Crystal record: Nb2VIr (Ama2)

This crystal was modelled from Nb3Pt (Pm-3n) by replacing Pt by Ir, then replacing 33.3% of the Nb by V in an ordered pattern.

How was it computed?
Structure relaxed by r2SCAN in a DFT program. Relaxed separately: the hybrid HSE06, PBEsol and the machine-learned potential PET-MAD-S 1.6.

Computing times, on virtual CPUs of a shared AMD EPYC server
Method | k-points | One run
r2SCAN | 8×8×8 | 89 s on 1 CPU
PBEsol | 8×8×8 | 64 s on 1 CPU
r2SCAN+SOC | 8×8×8 | 2.2 min on 2 CPUs
HSE06 | 7×7×7 | 56 s on 8 CPUs
PET-MAD-S 1.6 | n/a | under 1 s on 1 CPU
One run is the wall time to compute the 8-atom cell from scratch, at fixed geometry with those k-points, plus any analysis of its bands, orbitals and charges, which differs between methods.

HSE06 tends to make a metal's bands too wide and its moments too large, so a GGA is often nearer to measurement. The density of states is a broadened average over interpolated bands, and can be 20% or more from the value at the Fermi level itself.

Where are the atoms?
{"space_group": "Ama2 (No. 40)", "abc_angstrom": [5.067, 7.099, 7.085], "angles": [90, 90, 90], "sites": [["V", "4b", 0.25, 0.3761, 0.3734], ["Nb", "4b", 0.25, 0.1247, 0.1224], ["Nb", "4a", 0, 0, 0.5037], ["Ir", "4b", 0.25, 0.2474, 0.7504]]}

What does the calculation predict?
Property | r2SCAN | HSE06 | PBEsol | PET-MAD-S 1.6
Formation energy (eV/atom) | −0.464 | −0.531 | −0.407 | −0.442
Volume per atom (Å³) | 15.93 | 15.73 | 15.61 | 15.97
Bulk modulus (GPa) | n/a | 249 | 242 | 192
Density of states within 0.4 eV of E_F (states/eV per atom) | 0.77 | 0.48 | 0.84 | n/a
Shear modulus (GPa) | n/a | 126 | 110 | 85
Debye temperature from elasticity (K) | n/a | 442 | 414 | 365

It has no band gap in r2SCAN, and the states at the Fermi level are mainly Nb d and V d. It has none in HSE06 either.

What is known of its stability?
At 0 K, r2SCAN finds no imaginary vibration at the zone centre. Its r2SCAN energy of mixing from Nb3Ir and V3Ir in the Pm-3n structure is +50 meV/atom.